Relaxed structures: Ba2YAuO6

In Ba2YAuO6, one O atom in 24 was replaced by N, Cl or Se. All runs used one cell of 40 atoms, in which the atoms and the lattice relaxed.

Ba2YAuO6 (Fm-3m), relaxed in r2SCAN+D3(BJ):
{"group": "Fm-3m", "cell": {"a": 8.363}, "sites": [["Au", "4b", 0, 0, 0.5], ["Ba", "8c", 0.25, 0.25, 0.25], ["O", "24e", 0, 0, 0.2621], ["Y", "4a", 0, 0, 0]]}

N substituting for O in Ba2YAuO6 (Fm-3m), 1 in 24, spin-polarized, relaxed in r2SCAN:
{"group": "P4mm", "cell": {"a": 8.391, "c": 8.42}, "sites": [["Au", "1a", 0, 0, 0.5003], ["Au", "1b", 0.5, 0.5, 0.5008], ["Au", "2c", 0, 0.5, 0.9998], ["Ba", "4d", 0.2481, 0.2481, 0.7508], ["Ba", "4d", 0.2506, 0.2506, 0.2508], ["N", "1b", 0.5, 0.5, 0.7331], ["O", "1a", 0, 0, 0.2631], ["O", "1a", 0, 0, 0.7381], ["O", "1b", 0.5, 0.5, 0.2594], ["O", "2c", 0, 0.5, 0.2374], ["O", "2c", 0, 0.5, 0.7623], ["O", "4e", 0, 0.2378, 0.5003], ["O", "4e", 0, 0.2621, 0.9999], ["O", "4f", 0.2375, 0.5, 0.9991], ["O", "4f", 0.2616, 0.5, 0.4988], ["Y", "1a", 0, 0, 0.0018], ["Y", "1b", 0.5, 0.5, 0.0051], ["Y", "2c", 0, 0.5, 0.5002]]}

N substituting for O in Ba2YAuO6 (Fm-3m), 1 in 24, spin-polarized, relaxed in PBEsol:
{"group": "P4mm", "cell": {"a": 8.333, "c": 8.36}, "sites": [["Au", "1a", 0, 0, 0.5002], ["Au", "1b", 0.5, 0.5, 0.5013], ["Au", "2c", 0, 0.5, 0.9998], ["Ba", "4d", 0.2485, 0.2485, 0.7506], ["Ba", "4d", 0.2506, 0.2506, 0.2509], ["N", "1b", 0.5, 0.5, 0.7341], ["O", "1a", 0, 0, 0.2626], ["O", "1a", 0, 0, 0.7384], ["O", "1b", 0.5, 0.5, 0.2594], ["O", "2c", 0, 0.5, 0.2379], ["O", "2c", 0, 0.5, 0.7619], ["O", "4e", 0, 0.2382, 0.5001], ["O", "4e", 0, 0.2616, 0.9999], ["O", "4f", 0.2379, 0.5, 0.9993], ["O", "4f", 0.2611, 0.5, 0.4988], ["Y", "1a", 0, 0, 0.0015], ["Y", "1b", 0.5, 0.5, 0.004], ["Y", "2c", 0, 0.5, 0.5003]]}

N substituting for O in Ba2YAuO6 (Fm-3m), 1 in 24, spin-polarized, relaxed in r2SCAN+D3(BJ):
{"group": "P4mm", "cell": {"a": 8.366, "c": 8.394}, "sites": [["Au", "1a", 0, 0, 0.5002], ["Au", "1b", 0.5, 0.5, 0.5009], ["Au", "2c", 0, 0.5, 0.9998], ["Ba", "4d", 0.2482, 0.2482, 0.7508], ["Ba", "4d", 0.2506, 0.2506, 0.2508], ["N", "1b", 0.5, 0.5, 0.7333], ["O", "1a", 0, 0, 0.263], ["O", "1a", 0, 0, 0.7382], ["O", "1b", 0.5, 0.5, 0.2595], ["O", "2c", 0, 0.5, 0.2375], ["O", "2c", 0, 0.5, 0.7622], ["O", "4e", 0, 0.2379, 0.5002], ["O", "4e", 0, 0.262, 0.9999], ["O", "4f", 0.2376, 0.5, 0.9991], ["O", "4f", 0.2615, 0.5, 0.4989], ["Y", "1a", 0, 0, 0.0017], ["Y", "1b", 0.5, 0.5, 0.0049], ["Y", "2c", 0, 0.5, 0.5002]]}

Cl substituting for O in Ba2YAuO6 (Fm-3m), 1 in 24, relaxed in r2SCAN:
{"group": "P4mm", "cell": {"a": 8.395, "c": 8.684}, "sites": [["Au", "1a", 0, 0, 0.5037], ["Au", "1b", 0.5, 0.5, 0.478], ["Au", "2c", 0, 0.5, 0.0001], ["Ba", "4d", 0.2375, 0.2375, 0.7565], ["Ba", "4d", 0.2479, 0.2479, 0.2539], ["Cl", "1b", 0.5, 0.5, 0.7397], ["O", "1a", 0, 0, 0.2623], ["O", "1a", 0, 0, 0.7482], ["O", "1b", 0.5, 0.5, 0.2513], ["O", "2c", 0, 0.5, 0.2337], ["O", "2c", 0, 0.5, 0.7643], ["O", "4e", 0, 0.239, 0.5049], ["O", "4e", 0, 0.2617, 0.9991], ["O", "4f", 0.2381, 0.5, 0.0002], ["O", "4f", 0.2597, 0.5, 0.4826], ["Y", "1a", 0, 0, 0.0099], ["Y", "1b", 0.5, 0.5, 0.0225], ["Y", "2c", 0, 0.5, 0.4997]]}

Cl substituting for O in Ba2YAuO6 (Fm-3m), 1 in 24, relaxed in PBEsol:
{"group": "P4mm", "cell": {"a": 8.336, "c": 8.623}, "sites": [["Au", "1a", 0, 0, 0.5042], ["Au", "1b", 0.5, 0.5, 0.4781], ["Au", "2c", 0, 0.5, 0.9998], ["Ba", "4d", 0.2373, 0.2373, 0.7573], ["Ba", "4d", 0.2481, 0.2481, 0.2548], ["Cl", "1b", 0.5, 0.5, 0.7393], ["O", "1a", 0, 0, 0.2624], ["O", "1a", 0, 0, 0.7491], ["O", "1b", 0.5, 0.5, 0.251], ["O", "2c", 0, 0.5, 0.2341], ["O", "2c", 0, 0.5, 0.7637], ["O", "4e", 0, 0.2395, 0.5054], ["O", "4e", 0, 0.2612, 0.9985], ["O", "4f", 0.2386, 0.5, 0.9994], ["O", "4f", 0.2593, 0.5, 0.4816], ["Y", "1a", 0, 0, 0.0104], ["Y", "1b", 0.5, 0.5, 0.0219], ["Y", "2c", 0, 0.5, 0.5001]]}

Cl substituting for O in Ba2YAuO6 (Fm-3m), 1 in 24, relaxed in r2SCAN+D3(BJ):
{"group": "P4mm", "cell": {"a": 8.37, "c": 8.653}, "sites": [["Au", "1a", 0, 0, 0.5035], ["Au", "1b", 0.5, 0.5, 0.4787], ["Au", "2c", 0, 0.5, 0.0001], ["Ba", "4d", 0.2377, 0.2377, 0.756], ["Ba", "4d", 0.2478, 0.2478, 0.2537], ["Cl", "1b", 0.5, 0.5, 0.7402], ["O", "1a", 0, 0, 0.2622], ["O", "1a", 0, 0, 0.7479], ["O", "1b", 0.5, 0.5, 0.2517], ["O", "2c", 0, 0.5, 0.234], ["O", "2c", 0, 0.5, 0.7641], ["O", "4e", 0, 0.2391, 0.5046], ["O", "4e", 0, 0.2616, 0.9991], ["O", "4f", 0.2382, 0.5, 0.0001], ["O", "4f", 0.2597, 0.5, 0.4833], ["Y", "1a", 0, 0, 0.0095], ["Y", "1b", 0.5, 0.5, 0.0227], ["Y", "2c", 0, 0.5, 0.4998]]}

Se substituting for O in Ba2YAuO6 (Fm-3m), 1 in 24, relaxed in PBEsol:
40
Lattice="-0.0122 -0.0146 -8.3873 -0.0516 -8.3332 -0.0146 -8.5917 -0.0536 -0.0127" pbc="T T T"
O -2.388 -8.283 -8.394
O -8.63 -6.273 -8.409
Y -4.351 -4.209 -8.389
O -4.276 -2.03 -8.384
O -6.622 -4.207 -8.346
Ba -6.644 -6.526 -6.559
O -4.436 -8.351 -6.415
Ba -2.183 -6.274 -6.35
O -0.188 -4.195 -6.4
Ba -6.485 -2.104 -6.307
Ba -2.217 -2.075 -6.323
O -4.012 -4.127 -6.212
O -8.599 -0.082 -6.223
Se -6.293 -4.641 -4.306
Y -4.358 -8.283 -4.218
Au -0.073 -8.332 -4.214
O -6.627 -8.177 -4.212
O -0.351 -6.341 -4.222
O -3.731 -6.111 -4.191
Au -4.08 -4.116 -4.2
Y -0.226 -4.142 -4.196
O -4.484 -2.141 -4.219
O -8.297 -2.026 -4.207
O -2.037 -0.229 -4.216
O -2.171 -3.614 -4.115
O -0.082 -8.328 -2.21
O -4.175 -4.106 -2.189
Ba -2.186 -6.256 -2.066
Ba -6.474 -2.137 -2.131
O -4.381 -8.357 -2.025
O -8.596 -4.267 -2.012
Ba -2.232 -2.049 -2.042
Ba -6.616 -6.449 -1.923
O -2.072 -4.258 -0.08
O -4.489 -6.375 -0.033
Au -0.065 -4.195 -0.007
O -0.113 -2.213 -0.015
O -6.375 -0.169 -0.043
Y -0.103 -0.078 -0.016
Au -4.342 -0.032 -0.012
